Relaxed structures: Li2MnO3

A uniaxial stress strained Li2MnO3 along [100]. Positive strain is tensile. The atoms and the rest of the lattice relaxed, so that the only stress is the imposed one.

Li2MnO3 (C2/m), -1.5% uniaxial strain along [100], spin-polarized, not the ground state, relaxed in PBEsol (Quantum ESPRESSO):
{"group": "C2/m", "cell": {"a": 4.82, "b": 8.496, "c": 4.977, "beta": 108.95}, "sites": [["Li", "2b", 0, 0.5, 0], ["Li", "2c", 0, 0, 0.5], ["Li", "4h", 0, 0.3387, 0.5], ["Mn", "4g", 0, 0.1667, 0], ["O", "4i", 0.22, 0, 0.2264], ["O", "8j", 0.2481, 0.1786, 0.7755]]}

Li2MnO3 (C2/m), -0.75% uniaxial strain along [100], spin-polarized, not the ground state, relaxed in PBEsol (Quantum ESPRESSO):
{"group": "C2/m", "cell": {"a": 4.857, "b": 8.48, "c": 4.978, "beta": 109.17}, "sites": [["Li", "2b", 0, 0.5, 0], ["Li", "2c", 0, 0, 0.5], ["Li", "4h", 0, 0.3388, 0.5], ["Mn", "4g", 0, 0.1669, 0], ["O", "4i", 0.2196, 0, 0.2266], ["O", "8j", 0.2472, 0.1786, 0.7758]]}

Li2MnO3 (C2/m), +0.75% uniaxial strain along [100], spin-polarized, not the ground state, relaxed in PBEsol (Quantum ESPRESSO):
{"group": "C2/m", "cell": {"a": 4.93, "b": 8.45, "c": 4.982, "beta": 109.65}, "sites": [["Li", "2b", 0, 0.5, 0], ["Li", "2c", 0, 0, 0.5], ["Li", "4h", 0, 0.3389, 0.5], ["Mn", "4g", 0, 0.1674, 0], ["O", "4i", 0.2189, 0, 0.2271], ["O", "8j", 0.2452, 0.1784, 0.7766]]}

Li2MnO3 (C2/m), +1.5% uniaxial strain along [100], spin-polarized, not the ground state, relaxed in PBEsol (Quantum ESPRESSO):
{"group": "C2/m", "cell": {"a": 4.967, "b": 8.436, "c": 4.985, "beta": 109.92}, "sites": [["Li", "2b", 0, 0.5, 0], ["Li", "2c", 0, 0, 0.5], ["Li", "4h", 0, 0.3389, 0.5], ["Mn", "4g", 0, 0.1676, 0], ["O", "4i", 0.2185, 0, 0.2274], ["O", "8j", 0.2442, 0.1784, 0.777]]}

Li2MnO3 (C2/m), +1.5% uniaxial strain along [100], other dimensions held, spin-polarized, not the ground state, relaxed in PBEsol (Quantum ESPRESSO):
{"group": "C2/m", "cell": {"a": 4.967, "b": 8.465, "c": 4.988, "beta": 109.67}, "sites": [["Li", "2b", 0, 0.5, 0], ["Li", "2c", 0, 0, 0.5], ["Li", "4h", 0, 0.3386, 0.5], ["Mn", "4g", 0, 0.1675, 0], ["O", "4i", 0.2175, 0, 0.2266], ["O", "8j", 0.245, 0.1787, 0.7773]]}
